Crystal record: Cr2HfCN2 (P3m1)

Cr2HfCN2 was derived from Ti2HfCN2 (P3m1; itself made from TiN by substitution) by replacing Ti by Cr.

The geometry is from PBE (VASP, 520 eV cutoff) under symmetry constraints. Values from the machine-learned potential SevenNet-l3i5 follow a separate relaxation.

Computing times, on virtual CPUs of a shared server
Method | k-points | One run
PBE (VASP) | 12×12×2 | 5.1 min on 16 CPUs
SevenNet-l3i5 | n/a | 2 s on 1 CPU
One run is the wall time to compute the 12-atom cell from scratch, at fixed geometry with those k-points, plus any analysis of its bands, orbitals and charges, which differs between methods.

A machine-learned potential finds that this structure, once disturbed, distorts and gains at least 8 meV per atom. The density of states is a broadened average over interpolated bands, and can be 20% or more from the value at the Fermi level itself. The formation energy's elemental references include diamond-cubic C. The spins were started parallel, and another order may lie lower.

The crystal is trigonal, P3m1 (No. 156), with a = 3.086 Å, c = 14.458 Å. Its sites are C 1c (2/3, 1/3, 0.0761), 1c (2/3, 1/3, 0.6055); N 1a (0, 0, 0.2367), 1b (1/3, 2/3, 0.4123), 1a (0, 0, 0.7666), 1b (1/3, 2/3, 0.9197); Cr 1a (0, 0, 0.9993), 1b (1/3, 2/3, 0.1418), 1b (1/3, 2/3, 0.6735), 1c (2/3, 1/3, 0.8387); Hf 1c (2/3, 1/3, 0.3186), 1a (0, 0, 0.5111).

At 0 K, SevenNet-l3i5 finds it unstable, with imaginary vibration at the zone centre (down to 176i cm⁻¹).

Method | Formation energy (eV/atom) | Spin moment per atom (μB) | Volume per atom (Å³) | Density of states within 0.4 eV of E_F (states/eV per atom)
PBE | −0.604 | 0.66 | 9.94 | 0.59
SevenNet-l3i5 | −0.629 | n/a | 9.89 | n/a

It has no band gap in PBE, and the states at the Fermi level are mainly Cr d.